Relaxed structures: LiH

In LiH, a fraction x of the Li atoms was replaced by Na. Every composition used one cell of 8 atoms with 4 of these sites, and the atoms and the lattice relaxed.

LiH (Fm-3m), relaxed in PW91 (ABINIT):
{"group": "Fm-3m", "cell": {"a": 4.014}, "sites": [["H", "4b", 0, 0, 0.5], ["Li", "4a", 0, 0, 0]]}

NaLi3H4 (Pm-3m), relaxed in PW91 (ABINIT):
{"group": "Pm-3m", "cell": {"a": 4.298}, "sites": [["H", "1b", 0.5, 0.5, 0.5], ["H", "3d", 0, 0, 0.5], ["Li", "3c", 0, 0.5, 0.5], ["Na", "1a", 0, 0, 0]]}

NaLiH2 (P4/mmm), relaxed in PW91 (ABINIT):
{"group": "P4/mmm", "cell": {"a": 3.198, "c": 4.504}, "sites": [["H", "1b", 0, 0, 0.5], ["H", "1c", 0.5, 0.5, 0], ["Li", "1d", 0.5, 0.5, 0.5], ["Na", "1a", 0, 0, 0]]}

Na3LiH4 (Pm-3m), unstable to distortion according to a learned potential, relaxed in PW91 (ABINIT):
{"group": "Pm-3m", "cell": {"a": 4.697}, "sites": [["H", "1a", 0, 0, 0], ["H", "3c", 0, 0.5, 0.5], ["Li", "1b", 0.5, 0.5, 0.5], ["Na", "3d", 0, 0, 0.5]]}

NaH (Fm-3m), relaxed in PW91 (ABINIT):
{"group": "Fm-3m", "cell": {"a": 4.855}, "sites": [["H", "4b", 0, 0, 0.5], ["Na", "4a", 0, 0, 0]]}
